Relaxed structures: SrAl2B2O7

One point defect at a time was put into SrAl2B2O7: B vacancy; O vacancy (2-fold site); Al vacancy. The perfect cell has 36 atoms. Its lattice was held, and the atoms relaxed.

SrAl2B2O7 (R32), relaxed in PBEsol (Quantum ESPRESSO):
{"group": "R32", "cell": {"a": 4.905, "c": 24.136}, "sites": [["Al", "6c", 0, 0, 0.4302], ["B", "6c", 0, 0, 0.2655], ["O", "3b", 0, 0, 0.5], ["O", "18f", 0.0299, 0.417, 0.9345], ["Sr", "3a", 0, 0, 0]]}

A neutral B vacancy in SrAl2B2O7 (R32), 36-atom cell, spin-polarized, relaxed in PBEsol (Quantum ESPRESSO):
35
Lattice="0 8.4949 0 -7.3568 -4.2475 0 -2.4523 1.4158 8.0453" pbc="T T T"
Sr -4.988 -0.07 0.001
O -3.329 2.47 1.446
O -5.998 1.647 1.544
O -3.549 5.871 1.513
O -2.95 0.122 1.553
O -7.847 0.151 1.614
B -7.358 1.436 1.626
B -2.46 1.408 1.618
O -5.412 4.384 1.574
O -0.866 6.753 1.559
O -5.759 -1.755 1.732
O -1.105 1.63 1.693
B -4.905 5.664 1.658
Al -4.874 2.831 2.264
Al -2.467 7.061 2.29
Al -7.377 -1.385 2.387
O -4.746 2.784 3.953
O -2.512 7.008 3.981
O -7.445 -1.276 4.07
Al -4.846 2.889 5.63
Al -7.458 -1.408 5.739
Al -2.401 7.003 5.658
O -8.152 3.124 6.341
O -5.98 4.105 6.271
B -7.347 4.239 6.299
B -4.9 -0.003 6.411
O -7.906 5.493 6.401
O -5.894 -0.957 6.504
O -5.233 1.337 6.459
O -3.573 8.107 6.471
O -3.465 3.43 6.696
O -2.654 5.509 6.676
O -8.626 -0.475 6.78
Sr -2.48 1.525 8.041
Sr -4.798 5.624 7.975

A neutral O vacancy (2-fold site) in SrAl2B2O7 (R32), 36-atom cell, relaxed in PBEsol (Quantum ESPRESSO):
35
Lattice="0 8.4949 0 -7.3568 -4.2475 0 -2.4523 1.4158 8.0453" pbc="T T T"
Sr -7.34 -4.219 0
Sr -4.901 0.006 0
Sr -2.481 4.198 0
O -1.116 1.691 1.522
O -5.779 -1.793 1.577
O -7.824 0.137 1.568
O -2.911 0.126 1.55
O -3.545 5.87 1.609
O -0.844 6.735 1.594
B -7.331 1.421 1.704
B -2.466 1.43 1.671
B -4.904 5.638 1.716
O -5.974 1.622 1.795
O -3.353 2.476 1.762
O -5.398 4.357 1.797
Al -7.356 -1.411 2.331
Al -2.437 7.077 2.33
Al -4.91 2.824 2.645
O -7.375 -1.446 4.023
O -2.434 7.111 4.023
Al -4.908 2.823 5.401
Al -7.353 -1.413 5.715
Al -2.462 7.091 5.715
O -3.337 3.167 6.249
B -4.913 0.025 6.342
O -5.418 1.301 6.25
O -5.988 3.998 6.283
B -2.474 4.235 6.329
B -7.338 4.243 6.374
O -2.953 5.529 6.437
O -5.779 -1.044 6.477
O -8.473 -0.238 6.469
O -8.245 3.205 6.495
O -7.786 5.542 6.524
O -3.554 8.3 6.452

A neutral Al vacancy in SrAl2B2O7 (R32), 36-atom cell, spin-polarized, relaxed in PBEsol (Quantum ESPRESSO):
35
Lattice="0 8.4949 0 -7.3568 -4.2475 0 -2.4523 1.4158 8.0453" pbc="T T T"
Sr -4.819 0.17 0.037
Sr -7.267 4.136 0.069
O -3.264 2.131 0.753
B -2.491 1.265 1.444
O -6.274 1.364 1.53
O -1.056 6.628 1.462
B -7.613 1.273 1.64
O -1.134 1.506 1.636
O -3.706 5.865 1.616
O -5.893 -1.619 1.675
O -3.015 0.034 1.75
O -0.834 4.279 1.787
B -5.06 5.774 1.784
O -5.712 4.594 1.915
Al -7.518 -1.486 2.438
Al -2.539 6.971 2.407
O -4.174 2.812 3.99
O -7.493 -1.546 4.124
O -2.403 6.823 4.08
Al -4.739 2.912 5.689
Al -2.377 7.092 5.747
Al -7.311 -1.354 5.789
O -5.929 4.161 5.988
B -4.816 0.097 6.307
B -7.245 4.346 6.31
O -3.457 8.383 6.343
O -5.68 -0.966 6.376
O -5.32 1.383 6.356
O -8.149 3.316 6.416
O -8.358 -0.131 6.541
O -3.228 3.27 6.542
B -2.355 4.343 6.542
O -7.634 5.627 6.7
O -2.835 5.629 6.679
Sr -5.056 5.692 7.994
